Relaxed structures: LaZnSi

In LaZnSi, every Zn atom was replaced by Al or Ag. Each began in the structure of LaZnSi, and the atoms and the lattice relaxed within its symmetry.

LaZnSi (I41md), relaxed in r2SCAN+SOC:
{"group": "I4_1md", "cell": {"a": 4.288, "c": 14.67}, "sites": [["La", "4a", 0, 0, 0.0001], ["Si", "4a", 0, 0, 0.4168], ["Zn", "4a", 0, 0, 0.583]]}

LaZnSi (I41md), relaxed in HSE03:
{"group": "I4_1md", "cell": {"a": 4.289, "c": 14.749}, "sites": [["La", "4a", 0, 0, 0.0002], ["Si", "4a", 0, 0, 0.4168], ["Zn", "4a", 0, 0, 0.583]]}

LaAlSi (I41md), relaxed in r2SCAN+SOC:
{"group": "I4_1md", "cell": {"a": 4.337, "c": 14.661}, "sites": [["Al", "4a", 0, 0, 0.5833], ["La", "4a", 0, 0, 0.0001], ["Si", "4a", 0, 0, 0.4165]]}

LaAlSi (I41md), relaxed in HSE03:
{"group": "I4_1md", "cell": {"a": 4.313, "c": 14.654}, "sites": [["Al", "4a", 0, 0, 0.5833], ["La", "4a", 0, 0, 0.9999], ["Si", "4a", 0, 0, 0.4167]]}

LaAgSi (I41md), relaxed in PBEsol:
{"group": "I4_1md", "cell": {"a": 4.262, "c": 15.173}, "sites": [["Ag", "4a", 0, 0, 0.5835], ["La", "4a", 0, 0, 0.9988], ["Si", "4a", 0, 0, 0.4176]]}

LaAgSi (I41md), relaxed in r2SCAN+SOC:
{"group": "I4_1md", "cell": {"a": 4.322, "c": 15.306}, "sites": [["Ag", "4a", 0, 0, 0.5837], ["La", "4a", 0, 0, 0.9988], ["Si", "4a", 0, 0, 0.4174]]}

LaAgSi (I41md), relaxed in HSE03:
{"group": "I4_1md", "cell": {"a": 4.319, "c": 15.365}, "sites": [["Ag", "4a", 0, 0, 0.5836], ["La", "4a", 0, 0, 0.9987], ["Si", "4a", 0, 0, 0.4176]]}

LaAgSi (I41md), held on the lattice of LaZnSi, relaxed in r2SCAN:
{"group": "I4_1md", "cell": {"a": 4.289, "c": 14.673}, "sites": [["Ag", "4a", 0, 0, 0.5847], ["La", "4a", 0, 0, 0.9989], ["Si", "4a", 0, 0, 0.4163]]}

LaAgSi (I41md), held on the lattice of LaZnSi, relaxed in PBEsol:
{"group": "I4_1md", "cell": {"a": 4.226, "c": 14.553}, "sites": [["Ag", "4a", 0, 0, 0.5845], ["La", "4a", 0, 0, 0.9988], ["Si", "4a", 0, 0, 0.4166]]}

LaAgSi (I41md), held on the lattice of LaZnSi, relaxed in r2SCAN+SOC:
{"group": "I4_1md", "cell": {"a": 4.288, "c": 14.67}, "sites": [["Ag", "4a", 0, 0, 0.5847], ["La", "4a", 0, 0, 0.9989], ["Si", "4a", 0, 0, 0.4163]]}

LaAgSi (I41md), held on the lattice of LaZnSi, relaxed in HSE03:
{"group": "I4_1md", "cell": {"a": 4.289, "c": 14.748}, "sites": [["Ag", "4a", 0, 0, 0.5845], ["La", "4a", 0, 0, 0.9989], ["Si", "4a", 0, 0, 0.4164]]}
